Relaxed structures: Rb2MgCl2I2

In Rb2MgCl2I2, one I atom in 10 was replaced by S, Se or Br. All runs used one cell of 35 atoms, in which the atoms and the lattice relaxed.

Rb2MgCl2I2 (I4/mmm), relaxed in r2SCAN (our DFT code):
{"group": "I4/mmm", "cell": {"a": 5.138, "c": 18.097}, "sites": [["Cl", "4c", 0, 0.5, 0], ["I", "4e", 0, 0, 0.1616], ["Mg", "2a", 0, 0, 0], ["Rb", "4e", 0, 0, 0.3703]]}

Rb2MgCl2I2 (I4/mmm), relaxed in vdW-DF3-opt2 (Quantum ESPRESSO):
{"group": "I4/mmm", "cell": {"a": 5.096, "c": 17.824}, "sites": [["Cl", "4c", 0, 0.5, 0], ["I", "4e", 0, 0, 0.1638], ["Mg", "2a", 0, 0, 0], ["Rb", "4e", 0, 0, 0.3703]]}

Rb2MgCl2I2 (I4/mmm), relaxed in r2SCAN+D3(BJ) (our DFT code):
{"group": "I4/mmm", "cell": {"a": 5.095, "c": 17.883}, "sites": [["Cl", "4c", 0, 0.5, 0], ["I", "4e", 0, 0, 0.1632], ["Mg", "2a", 0, 0, 0], ["Rb", "4e", 0, 0, 0.3699]]}

S substituting for I in Rb2MgCl2I2 (I4/mmm), 1 in 10, spin-polarized, relaxed in r2SCAN (our DFT code):
{"group": "I4", "cell": {"a": 11.469, "c": 17.998}, "sites": [["Cl", "4b", 0, 0.5, 0.3999], ["Cl", "8c", 0.1, 0.8006, 0.8998], ["Cl", "8c", 0.1012, 0.7977, 0.3991], ["I", "2a", 0, 0, 0.5592], ["I", "8c", 0.0977, 0.3009, 0.7369], ["I", "8c", 0.0998, 0.2996, 0.0625], ["Mg", "2a", 0, 0, 0.3953], ["Mg", "8c", 0.0988, 0.2995, 0.8992], ["Rb", "2a", 0, 0, 0.0364], ["Rb", "2a", 0, 0, 0.7693], ["Rb", "8c", 0.0987, 0.294, 0.2696], ["Rb", "8c", 0.0996, 0.2997, 0.5288], ["S", "2a", 0, 0, 0.2567]]}

S substituting for I in Rb2MgCl2I2 (I4/mmm), 1 in 10, spin-polarized, relaxed in PBEsol (our DFT code):
{"group": "I4", "cell": {"a": 11.368, "c": 17.748}, "sites": [["Cl", "4b", 0, 0.5, 0.0998], ["Cl", "8c", 0.1001, 0.8007, 0.1], ["Cl", "8c", 0.1011, 0.7977, 0.599], ["I", "2a", 0, 0, 0.7596], ["I", "8c", 0.0974, 0.3009, 0.9362], ["I", "8c", 0.0999, 0.3001, 0.263], ["Mg", "2a", 0, 0, 0.5951], ["Mg", "8c", 0.0986, 0.2995, 0.0991], ["Rb", "2a", 0, 0, 0.2381], ["Rb", "2a", 0, 0, 0.9693], ["Rb", "8c", 0.0987, 0.2936, 0.4695], ["Rb", "8c", 0.0998, 0.2996, 0.7288], ["S", "2a", 0, 0, 0.4556]]}

S substituting for I in Rb2MgCl2I2 (I4/mmm), 1 in 10, spin-polarized, relaxed in r2SCAN+D3(BJ) (our DFT code):
{"group": "I4", "cell": {"a": 11.377, "c": 17.782}, "sites": [["Cl", "4b", 0, 0.5, 0.3998], ["Cl", "8c", 0.1001, 0.8008, 0.9001], ["Cl", "8c", 0.1009, 0.798, 0.3989], ["I", "2a", 0, 0, 0.5606], ["I", "8c", 0.0976, 0.3009, 0.7354], ["I", "8c", 0.0999, 0.3001, 0.064], ["Mg", "2a", 0, 0, 0.3944], ["Mg", "8c", 0.0987, 0.2994, 0.8992], ["Rb", "2a", 0, 0, 0.0397], ["Rb", "2a", 0, 0, 0.7691], ["Rb", "8c", 0.0989, 0.294, 0.2692], ["Rb", "8c", 0.0998, 0.2994, 0.529], ["S", "2a", 0, 0, 0.2538]]}

Se substituting for I in Rb2MgCl2I2 (I4/mmm), 1 in 10, spin-polarized, relaxed in r2SCAN (our DFT code):
{"group": "I4", "cell": {"a": 11.483, "c": 17.998}, "sites": [["Cl", "4b", 0, 0.5, 0.0999], ["Cl", "8c", 0.0996, 0.8005, 0.1002], ["Cl", "8c", 0.1011, 0.7981, 0.5991], ["I", "2a", 0, 0, 0.7594], ["I", "8c", 0.0989, 0.3002, 0.9373], ["I", "8c", 0.1, 0.3, 0.2626], ["Mg", "2a", 0, 0, 0.5956], ["Mg", "8c", 0.0993, 0.2995, 0.0997], ["Rb", "2a", 0, 0, 0.2358], ["Rb", "2a", 0, 0, 0.9697], ["Rb", "8c", 0.0994, 0.2975, 0.47], ["Rb", "8c", 0.0998, 0.2997, 0.729], ["Se", "2a", 0, 0, 0.4485]]}

Se substituting for I in Rb2MgCl2I2 (I4/mmm), 1 in 10, spin-polarized, relaxed in PBEsol (our DFT code):
{"group": "I4", "cell": {"a": 11.381, "c": 17.75}, "sites": [["Cl", "4b", 0, 0.5, 0.4], ["Cl", "8c", 0.0998, 0.8006, 0.9003], ["Cl", "8c", 0.101, 0.7981, 0.399], ["I", "2a", 0, 0, 0.5598], ["I", "8c", 0.0986, 0.3003, 0.7366], ["I", "8c", 0.1001, 0.3002, 0.0631], ["Mg", "2a", 0, 0, 0.3955], ["Mg", "8c", 0.0992, 0.2995, 0.8996], ["Rb", "2a", 0, 0, 0.0371], ["Rb", "2a", 0, 0, 0.7696], ["Rb", "8c", 0.0995, 0.2974, 0.27], ["Rb", "8c", 0.0999, 0.2996, 0.529], ["Se", "2a", 0, 0, 0.2475]]}

Se substituting for I in Rb2MgCl2I2 (I4/mmm), 1 in 10, spin-polarized, relaxed in r2SCAN+D3(BJ) (our DFT code):
{"group": "I4", "cell": {"a": 11.387, "c": 17.787}, "sites": [["Cl", "4b", 0, 0.5, 0.3999], ["Cl", "8c", 0.0998, 0.8006, 0.9003], ["Cl", "8c", 0.1009, 0.7984, 0.3991], ["I", "2a", 0, 0, 0.561], ["I", "8c", 0.0988, 0.3003, 0.7358], ["I", "8c", 0.1, 0.3002, 0.0641], ["Mg", "2a", 0, 0, 0.3951], ["Mg", "8c", 0.0992, 0.2995, 0.8996], ["Rb", "2a", 0, 0, 0.0372], ["Rb", "2a", 0, 0, 0.7693], ["Rb", "8c", 0.0995, 0.2973, 0.2698], ["Rb", "8c", 0.0998, 0.2995, 0.5293], ["Se", "2a", 0, 0, 0.2462]]}

Br substituting for I in Rb2MgCl2I2 (I4/mmm), 1 in 10, relaxed in r2SCAN (our DFT code):
{"group": "I4", "cell": {"a": 11.46, "c": 18.046}, "sites": [["Br", "2a", 0, 0, 0.2509], ["Cl", "4b", 0, 0.5, 0.4], ["Cl", "8c", 0.1002, 0.7992, 0.3995], ["Cl", "8c", 0.1004, 0.8003, 0.8998], ["I", "2a", 0, 0, 0.5605], ["I", "8c", 0.098, 0.301, 0.7375], ["I", "8c", 0.0997, 0.2995, 0.0621], ["Mg", "2a", 0, 0, 0.3971], ["Mg", "8c", 0.0991, 0.2999, 0.8994], ["Rb", "2a", 0, 0, 0.0334], ["Rb", "2a", 0, 0, 0.7696], ["Rb", "8c", 0.0987, 0.2938, 0.2695], ["Rb", "8c", 0.0997, 0.2997, 0.5292]]}

Br substituting for I in Rb2MgCl2I2 (I4/mmm), 1 in 10, relaxed in PBEsol (our DFT code):
{"group": "I4", "cell": {"a": 11.36, "c": 17.821}, "sites": [["Br", "2a", 0, 0, 0.2501], ["Cl", "4b", 0, 0.5, 0.4], ["Cl", "8c", 0.1002, 0.7993, 0.3997], ["Cl", "8c", 0.1004, 0.8003, 0.8998], ["I", "2a", 0, 0, 0.5608], ["I", "8c", 0.098, 0.301, 0.7371], ["I", "8c", 0.0997, 0.2996, 0.0624], ["Mg", "2a", 0, 0, 0.3973], ["Mg", "8c", 0.0991, 0.2999, 0.8994], ["Rb", "2a", 0, 0, 0.0333], ["Rb", "2a", 0, 0, 0.7696], ["Rb", "8c", 0.0987, 0.2939, 0.2695], ["Rb", "8c", 0.0997, 0.2997, 0.5292]]}

Br substituting for I in Rb2MgCl2I2 (I4/mmm), 1 in 10, relaxed in vdW-DF3-opt2 (Quantum ESPRESSO):
{"group": "I4", "cell": {"a": 11.372, "c": 17.765}, "sites": [["Br", "2a", 0, 0, 0.2471], ["Cl", "4b", 0, 0.5, 0.3998], ["Cl", "8c", 0.1, 0.7995, 0.3993], ["Cl", "8c", 0.1004, 0.8005, 0.9002], ["I", "2a", 0, 0, 0.5625], ["I", "8c", 0.098, 0.3008, 0.7354], ["I", "8c", 0.0999, 0.3002, 0.0642], ["Mg", "2a", 0, 0, 0.3967], ["Mg", "8c", 0.099, 0.2997, 0.8993], ["Rb", "2a", 0, 0, 0.0363], ["Rb", "2a", 0, 0, 0.7698], ["Rb", "8c", 0.0988, 0.2942, 0.2694], ["Rb", "8c", 0.0998, 0.2995, 0.5291]]}

Br substituting for I in Rb2MgCl2I2 (I4/mmm), 1 in 10, relaxed in r2SCAN+D3(BJ) (our DFT code):
{"group": "I4", "cell": {"a": 11.369, "c": 17.827}, "sites": [["Br", "2a", 0, 0, 0.2484], ["Cl", "4b", 0, 0.5, 0.3999], ["Cl", "8c", 0.1001, 0.7994, 0.3993], ["Cl", "8c", 0.1004, 0.8005, 0.9], ["I", "2a", 0, 0, 0.562], ["I", "8c", 0.0979, 0.3009, 0.736], ["I", "8c", 0.0998, 0.2999, 0.0636], ["Mg", "2a", 0, 0, 0.3968], ["Mg", "8c", 0.099, 0.2998, 0.8993], ["Rb", "2a", 0, 0, 0.0359], ["Rb", "2a", 0, 0, 0.7694], ["Rb", "8c", 0.0988, 0.294, 0.2691], ["Rb", "8c", 0.0998, 0.2996, 0.5294]]}

Br substituting for I in Rb2MgCl2I2 (I4/mmm), 1 in 10, relaxed in HSE06 (VASP):
{"group": "I4", "cell": {"a": 11.496, "c": 18.195}, "sites": [["Br", "2a", 0, 0, 0.2534], ["Cl", "4b", 0, 0.5, 0.4003], ["Cl", "8c", 0.1003, 0.8003, 0.8996], ["Cl", "8c", 0.1003, 0.799, 0.3998], ["I", "2a", 0, 0, 0.5584], ["I", "8c", 0.0982, 0.3012, 0.7396], ["I", "8c", 0.0996, 0.2989, 0.0601], ["Mg", "2a", 0, 0, 0.3975], ["Mg", "8c", 0.0992, 0.3, 0.8994], ["Rb", "2a", 0, 0, 0.0317], ["Rb", "2a", 0, 0, 0.7689], ["Rb", "8c", 0.0987, 0.2937, 0.269], ["Rb", "8c", 0.0995, 0.2999, 0.5298]]}
